Relaxed structures: RbCdBr3

In RbCdBr3, every Cd atom was replaced by Ca, Ge or Pb. Each began in the structure of RbCdBr3, and the atoms and the lattice relaxed within its symmetry.

RbCdBr3 (Pm-3m), relaxed in PBE+D3(BJ) (Quantum ESPRESSO):
{"group": "Pm-3m", "cell": {"a": 5.504}, "sites": [["Br", "3c", 0, 0.5, 0.5], ["Cd", "1b", 0.5, 0.5, 0.5], ["Rb", "1a", 0, 0, 0]]}

RbCdBr3 (Pm-3m), relaxed in LDA (CP2K):
{"group": "Pm-3m", "cell": {"a": 5.402}, "sites": [["Br", "3c", 0, 0.5, 0.5], ["Cd", "1b", 0.5, 0.5, 0.5], ["Rb", "1a", 0, 0, 0]]}

RbCaBr3 (Pm-3m), unstable to distortion according to a learned potential, relaxed in PBEsol (GPAW):
{"group": "Pm-3m", "cell": {"a": 5.625}, "sites": [["Br", "3c", 0, 0.5, 0.5], ["Ca", "1b", 0.5, 0.5, 0.5], ["Rb", "1a", 0, 0, 0]]}

RbCaBr3 (Pm-3m), unstable to distortion according to a learned potential, relaxed in PBE+D3(BJ) (Quantum ESPRESSO):
{"group": "Pm-3m", "cell": {"a": 5.643}, "sites": [["Br", "3c", 0, 0.5, 0.5], ["Ca", "1b", 0.5, 0.5, 0.5], ["Rb", "1a", 0, 0, 0]]}

RbCaBr3 (Pm-3m), unstable to distortion according to a learned potential, relaxed in r2SCAN (VASP):
{"group": "Pm-3m", "cell": {"a": 5.682}, "sites": [["Br", "3c", 0, 0.5, 0.5], ["Ca", "1b", 0.5, 0.5, 0.5], ["Rb", "1a", 0, 0, 0]]}

RbCaBr3 (Pm-3m), unstable to distortion according to a learned potential, relaxed in LDA (CP2K):
{"group": "Pm-3m", "cell": {"a": 5.531}, "sites": [["Br", "3c", 0, 0.5, 0.5], ["Ca", "1b", 0.5, 0.5, 0.5], ["Rb", "1a", 0, 0, 0]]}

RbGeBr3 (Pm-3m), unstable to distortion according to a learned potential, relaxed in PBEsol (GPAW) (doubtful):
{"group": "Pm-3m", "cell": {"a": 5.43}, "sites": [["Br", "3c", 0, 0.5, 0.5], ["Ge", "1b", 0.5, 0.5, 0.5], ["Rb", "1a", 0, 0, 0]]}

RbGeBr3 (Pm-3m), unstable to distortion according to a learned potential, relaxed in PBE+D3(BJ) (Quantum ESPRESSO):
{"group": "Pm-3m", "cell": {"a": 5.474}, "sites": [["Br", "3c", 0, 0.5, 0.5], ["Ge", "1b", 0.5, 0.5, 0.5], ["Rb", "1a", 0, 0, 0]]}

RbGeBr3 (Pm-3m), unstable to distortion according to a learned potential, relaxed in r2SCAN (VASP):
{"group": "Pm-3m", "cell": {"a": 5.487}, "sites": [["Br", "3c", 0, 0.5, 0.5], ["Ge", "1b", 0.5, 0.5, 0.5], ["Rb", "1a", 0, 0, 0]]}

RbGeBr3 (Pm-3m), unstable to distortion according to a learned potential, relaxed in LDA (CP2K):
{"group": "Pm-3m", "cell": {"a": 5.37}, "sites": [["Br", "3c", 0, 0.5, 0.5], ["Ge", "1b", 0.5, 0.5, 0.5], ["Rb", "1a", 0, 0, 0]]}

RbPbBr3 (Pm-3m), unstable to distortion according to a learned potential, relaxed in PBEsol (GPAW):
{"group": "Pm-3m", "cell": {"a": 5.851}, "sites": [["Br", "3c", 0, 0.5, 0.5], ["Pb", "1b", 0.5, 0.5, 0.5], ["Rb", "1a", 0, 0, 0]]}

RbPbBr3 (Pm-3m), unstable to distortion according to a learned potential, relaxed in PBE+D3(BJ) (Quantum ESPRESSO):
{"group": "Pm-3m", "cell": {"a": 5.89}, "sites": [["Br", "3c", 0, 0.5, 0.5], ["Pb", "1b", 0.5, 0.5, 0.5], ["Rb", "1a", 0, 0, 0]]}

RbPbBr3 (Pm-3m), unstable to distortion according to a learned potential, relaxed in LDA (CP2K):
{"group": "Pm-3m", "cell": {"a": 5.748}, "sites": [["Br", "3c", 0, 0.5, 0.5], ["Pb", "1b", 0.5, 0.5, 0.5], ["Rb", "1a", 0, 0, 0]]}

RbPbBr3 (Pm-3m), held on the lattice of RbCdBr3, relaxed in PBEsol (GPAW):
{"group": "Pm-3m", "cell": {"a": 5.451}, "sites": [["Br", "3c", 0, 0.5, 0.5], ["Pb", "1b", 0.5, 0.5, 0.5], ["Rb", "1a", 0, 0, 0]]}

RbPbBr3 (Pm-3m), held on the lattice of RbCdBr3, relaxed in PBE+D3(BJ) (Quantum ESPRESSO):
{"group": "Pm-3m", "cell": {"a": 5.504}, "sites": [["Br", "3c", 0, 0.5, 0.5], ["Pb", "1b", 0.5, 0.5, 0.5], ["Rb", "1a", 0, 0, 0]]}

RbPbBr3 (Pm-3m), held on the lattice of RbCdBr3, relaxed in r2SCAN (VASP):
{"group": "Pm-3m", "cell": {"a": 5.512}, "sites": [["Br", "3c", 0, 0.5, 0.5], ["Pb", "1b", 0.5, 0.5, 0.5], ["Rb", "1a", 0, 0, 0]]}

RbPbBr3 (Pm-3m), held on the lattice of RbCdBr3, relaxed in LDA (CP2K):
{"group": "Pm-3m", "cell": {"a": 5.402}, "sites": [["Br", "3c", 0, 0.5, 0.5], ["Pb", "1b", 0.5, 0.5, 0.5], ["Rb", "1a", 0, 0, 0]]}
